Relaxed structures: FePd6Zn5

One point defect at a time was put into FePd6Zn5: Pd-on-Zn antisite (next to 2 Fe, 8 Pd and 2 Zn); Zn vacancy (next to 8 Pd and 4 Zn); He interstitial. The perfect cell has 24 atoms. Its lattice was held, and the atoms relaxed.

FePd6Zn5 (C2/m), spin-polarized, relaxed in PBEsol:
{"group": "C2/m", "cell": {"a": 13.238, "b": 5.707, "c": 4.408, "beta": 100.02}, "sites": [["Fe", "2a", 0, 0, 0], ["Pd", "4h", 0, 0.2496, 0.5], ["Pd", "8j", 0.1664, 0.2499, 0.1647], ["Zn", "2b", 0, 0.5, 0], ["Zn", "4i", 0.165, 0, 0.6653], ["Zn", "4i", 0.1672, 0.5, 0.6647]]}

A neutral Pd-on-Zn antisite (next to 2 Fe, 8 Pd and 2 Zn) in FePd6Zn5 (C2/m), 24-atom cell, spin-polarized, relaxed in PBEsol:
{"group": "P-1", "cell": {"a": 7.208, "b": 7.211, "c": 7.211, "alpha": 75.36, "beta": 77.54, "gamma": 65.74}, "sites": [["Fe", "2i", 0.0015, 0.2601, 0.2608], ["Pd", "1g", 0, 0.5, 0.5], ["Pd", "2i", 0.0073, 0.1106, 0.6324], ["Pd", "2i", 0.0075, 0.3649, 0.887], ["Pd", "2i", 0.3335, 0.704, 0.8773], ["Pd", "2i", 0.3336, 0.9548, 0.128], ["Pd", "2i", 0.3451, 0.1926, 0.3828], ["Pd", "2i", 0.3454, 0.446, 0.6373], ["Zn", "1a", 0, 0, 0], ["Zn", "2i", 0.319, 0.5779, 0.26], ["Zn", "2i", 0.3251, 0.826, 0.5034], ["Zn", "2i", 0.3316, 0.331, 0.0113], ["Zn", "2i", 0.3317, 0.0813, 0.7558]]}

A neutral Pd-on-Zn antisite (next to 2 Fe, 8 Pd and 2 Zn) in FePd6Zn5 (C2/m), 24-atom cell, spin-polarized, relaxed in r2SCAN:
{"group": "P-1", "cell": {"a": 7.263, "b": 7.268, "c": 7.268, "alpha": 74.94, "beta": 77.73, "gamma": 65.3}, "sites": [["Fe", "2i", 0.0011, 0.2604, 0.2607], ["Pd", "1g", 0, 0.5, 0.5], ["Pd", "2i", 0.0075, 0.1094, 0.6333], ["Pd", "2i", 0.0077, 0.3637, 0.888], ["Pd", "2i", 0.3342, 0.9548, 0.1269], ["Pd", "2i", 0.3346, 0.7042, 0.8773], ["Pd", "2i", 0.3461, 0.1925, 0.3818], ["Pd", "2i", 0.3469, 0.4459, 0.6373], ["Zn", "1a", 0, 0, 0], ["Zn", "2i", 0.3179, 0.5783, 0.2603], ["Zn", "2i", 0.3256, 0.8271, 0.5023], ["Zn", "2i", 0.3315, 0.0824, 0.7548], ["Zn", "2i", 0.3315, 0.3319, 0.0102]]}

A neutral Zn vacancy (next to 8 Pd and 4 Zn) in FePd6Zn5 (C2/m), 24-atom cell, spin-polarized, relaxed in PBEsol:
23
Lattice="-6.619 -2.8535 -0.0125 0.7749 5.707 -4.3394 0.7749 -5.707 -4.3394" pbc="T T T"
Fe 1.549 0.002 -8.672
Pd -2.978 -1.43 -7.971
Zn -0.89 -0.027 -7.217
Pd -5.449 -1.423 -6.507
Pd 1.157 -1.432 -6.505
Zn -3.365 -2.867 -5.841
Zn -3.35 0.002 -5.81
Pd -1.299 -4.277 -5.053
Pd -1.3 -1.439 -5.057
Pd -1.301 1.44 -5.037
Zn 0.775 -2.865 -4.351
Fe 0.752 -0.002 -4.343
Zn 0.746 2.865 -4.312
Pd -3.78 -1.433 -3.659
Pd -3.773 -4.276 -3.646
Pd -3.762 1.429 -3.647
Zn -1.705 -2.853 -2.88
Zn -1.678 0.027 -2.884
Pd -6.23 -4.281 -2.179
Pd 0.372 1.432 -2.178
Zn -4.176 -2.84 -1.456
Zn -4.136 -0.002 -1.477
Pd -2.074 -1.43 -0.699

A neutral Zn vacancy (next to 8 Pd and 4 Zn) in FePd6Zn5 (C2/m), 24-atom cell, spin-polarized, relaxed in r2SCAN:
23
Lattice="-6.6659 -2.8843 0.0188 0.8009 5.7686 -4.3482 0.8009 -5.7686 -4.3482" pbc="T T T"
Fe 1.598 0.001 -8.689
Pd -2.964 -1.443 -7.975
Zn -0.863 -0.034 -7.213
Pd -5.465 -4.331 -6.495
Pd -5.457 -1.436 -6.49
Zn -3.357 -2.896 -5.842
Zn -3.345 -0.002 -5.806
Pd -1.287 -4.323 -5.044
Pd -1.288 -1.454 -5.047
Pd -1.29 1.454 -5.04
Zn 0.799 -2.893 -4.361
Fe 0.78 0 -4.349
Zn 0.766 2.894 -4.318
Pd -3.78 -4.323 -3.634
Pd -3.786 -1.447 -3.647
Pd -3.773 1.441 -3.641
Zn -1.703 -2.884 -2.873
Zn -1.674 0.034 -2.87
Pd -6.264 -4.331 -2.152
Pd 0.39 1.449 -2.177
Zn -4.157 0.001 -1.463
Zn -4.197 -2.873 -1.445
Pd -2.091 -1.446 -0.694

A neutral He interstitial in FePd6Zn5 (C2/m), 24-atom cell, spin-polarized, relaxed in PBEsol:
25
Lattice="-6.619 -2.8535 -0.0125 0.7749 5.707 -4.3394 0.7749 -5.707 -4.3394" pbc="T T T"
Pd -3.134 -1.422 -8.255
Zn -0.799 0.131 -7.279
Pd -5.388 -1.394 -6.474
He -2.153 -1.406 -6.49
Pd 1.093 -1.4 -6.507
Zn -3.352 -5.632 -5.839
Zn -3.5 -2.929 -5.699
Zn -3.468 0.139 -5.697
Pd -1.318 -4.183 -5.07
Pd -1.297 1.395 -5.074
Pd -1.16 -1.368 -4.729
Zn -5.845 -5.676 -4.327
Fe 0.716 -5.707 -4.341
Fe -5.785 -2.792 -4.299
Zn -5.843 0.03 -4.327
Pd -3.751 -4.318 -3.57
Pd -3.738 -1.383 -3.63
Pd -3.771 1.52 -3.568
Zn -1.599 2.774 -2.945
Zn -1.716 -2.867 -2.804
Zn -1.692 0.09 -2.789
Pd 0.339 -1.387 -2.161
Pd -6.182 -1.407 -2.14
Zn -4.151 -2.882 -1.513
Pd -2.105 -1.411 -0.672

A neutral He interstitial in FePd6Zn5 (C2/m), 24-atom cell, spin-polarized, relaxed in r2SCAN:
25
Lattice="-6.6659 -2.8843 0.0188 0.8009 5.7686 -4.3482 0.8009 -5.7686 -4.3482" pbc="T T T"
Zn -0.772 0.143 -7.277
He -2.136 -1.44 -6.487
Pd 1.116 -1.418 -6.53
Pd -5.383 -1.406 -6.45
Zn -3.503 -2.976 -5.694
Zn -3.464 0.147 -5.688
Pd -1.307 -4.226 -5.07
Pd -1.286 1.409 -5.077
Pd -1.142 -1.384 -4.704
Fe 0.744 -5.763 -4.349
Zn -5.867 -5.735 -4.305
Fe -5.808 -2.825 -4.276
Zn -5.863 0.03 -4.305
Pd -3.923 -7.194 -3.926
Pd -3.758 -4.364 -3.553
Pd -3.748 -1.394 -3.63
Pd -3.779 1.54 -3.556
Zn -1.592 2.79 -2.944
Zn -1.716 -2.897 -2.792
Zn -1.695 0.09 -2.775
Pd 0.351 -1.403 -2.158
Pd -6.213 -1.419 -2.118
Zn -4.17 -2.909 -1.503
Zn -4.147 0.079 -1.491
Pd -2.114 -1.428 -0.649
